SrAg2P4 (I4/mmm)

SrAg2P4 was modelled from SrPd2P4 (I4/mmm) by replacing Pd by Ag.

How was it computed?
Structure relaxed by r2SCAN in our DFT code. Also run on that structure: the hybrid HSE06 (our DFT code). Relaxed separately: PBEsol (our DFT code) and the machine-learned potential PET-MAD-S 1.6.

Computing times, on virtual CPUs of a shared AMD EPYC server
Method | k-points | One run
r2SCAN (our DFT code) | 8×8×8 | 48 s on 1 CPU
PBEsol (our DFT code) | 8×8×8 | 40 s on 1 CPU
mBEEF (VASP) | 8×8×8 | not given
LAK (VASP) | 8×8×8 | not given
HSE06 (our DFT code) | 7×7×7 | 46 s on 6 CPUs
PET-MAD-S 1.6 | n/a | under 1 s on 1 CPU
One run is the wall time to compute the 7-atom cell from scratch, at fixed geometry with those k-points, plus any analysis of its bands, orbitals and charges, which differs between methods.

A machine-learned potential finds that this structure, once disturbed, distorts and gains at least 8 meV per atom. The formation energy's elemental references include orthorhombic P. HSE06 tends to make a metal's bands too wide and its moments too large, so a GGA is often nearer to measurement. The density of states is a broadened average over interpolated bands, and can be 20% or more from the value at the Fermi level itself.

Where are the atoms?
{"space_group": "I4/mmm (No. 139)", "abc_angstrom": [7.265, 7.265, 5.811], "angles": [90, 90, 90], "sites": [["P", "8j", 0, 0.2158, 0.5], ["Sr", "2a", 0, 0, 0], ["Ag", "4d", 0, 0.5, 0.25]]}

What does the calculation predict?
Formation energy (eV/atom): r2SCAN gives −0.259, PBEsol gives −0.237, PET-MAD-S 1.6 gives −0.322
Volume per atom (Å³): r2SCAN gives 21.91, PBEsol gives 21.21, PET-MAD-S 1.6 gives 22.04
Bulk modulus (GPa): PBEsol gives 73, PET-MAD-S 1.6 gives 61
Density of states at E_F (states/eV per atom): r2SCAN gives 0.34, HSE06 gives 0.26, PBEsol gives 0.36
Shear modulus (GPa): PBEsol gives 12, PET-MAD-S 1.6 gives 22
Debye temperature from elasticity (K): PBEsol gives 196, PET-MAD-S 1.6 gives 259

It has no band gap in r2SCAN. It has none in HSE06 either.

What is known of its stability?
At 0 K, PBEsol finds no imaginary vibration at the zone centre, though PET-MAD-S 1.6 finds it unstable, with imaginary vibration in a supercell of 56 atoms (down to 33i cm⁻¹).